Hexagonal Fe2Pt7 from first principles

This crystal was modelled from Fe2Ni7 (P-62m) by replacing Ni by Pt.

Method
Structure relaxed by r2SCAN in the program VASP. Also run on that structure: optPBE-vdW (VASP). Relaxed separately: PBEsol (VASP) and the machine-learned potential PET-OMat-S.

Computing times, on virtual CPUs of a shared AMD EPYC server
Method | k-points | One run
r2SCAN (VASP) | 6×6×14 | not given
PBEsol (VASP) | 6×6×14 | not given
optPBE-vdW (VASP) | 6×6×14 | not given
PET-OMat-S | n/a | under 1 s on 1 CPU
PBEsol+DMFT (w2dynamics) | 14×6×6 | 8.5 min on 8 CPUs
One run is the wall time to compute the 9-atom cell from scratch, at fixed geometry with those k-points, plus any analysis of its bands, orbitals and charges, which differs between methods. DMFT's k-points and times are for primitive cells, which can have fewer atoms, and one run covers its bands and all the iterations of its loop.

optPBE-vdW is a nonlocal van der Waals functional whose exchange was fitted to molecular dimers. The density of states is a broadened average over interpolated bands, and can be 20% or more from the value at the Fermi level itself. The spins were started parallel, and another order may lie lower.

Structure
data_Fe2Pt7
_symmetry_space_group_name_H-M 'P-62m'
_symmetry_Int_Tables_number 189
_cell_length_a 7.523
_cell_length_b 7.523
_cell_length_c 2.731
_cell_angle_alpha 90
_cell_angle_beta 90
_cell_angle_gamma 120
loop_
_atom_site_label
_atom_site_fract_x
_atom_site_fract_y
_atom_site_fract_z
Fe1 0.3333 0.6667 0
Pt1 0 0 0.5
Pt2 0 0.3146 0
Pt3 0 0.6322 0.5

Stability
At 0 K, PET-OMat-S finds no imaginary vibration in a supercell of 36 atoms.

Properties
Formation energy (eV/atom): r2SCAN gives −0.188, PBEsol gives −0.093, PET-OMat-S gives −0.119
Spin moment per atom (μB): r2SCAN gives 1.00, PBEsol gives 0.95, optPBE-vdW gives 0.95
Volume per atom (Å³): r2SCAN gives 14.87, PBEsol gives 14.50, PET-OMat-S gives 15.09
Bulk modulus (GPa): PET-OMat-S gives 213
Density of states at E_F (states/eV per atom): r2SCAN gives 0.61, PBEsol gives 0.77, optPBE-vdW gives 0.78

It has no band gap in r2SCAN, and the states at the Fermi level are mainly Pt d. Dynamical mean-field theory (PBEsol+DMFT in w2dynamics; U = 6.6 eV and J = 0.82 eV on Fe d) describes the paramagnet at 600 K. Such results depend on U and J. The paramagnet is a bad metal, in which d electrons of Fe scatter too strongly to form quasiparticles, so it has no mass enhancement. It has unscreened d moments of up to 2.8 μB.

Experiment
A sample of this composition has been made, with a cell that fits Fm-3m (Cabri et al., 1975).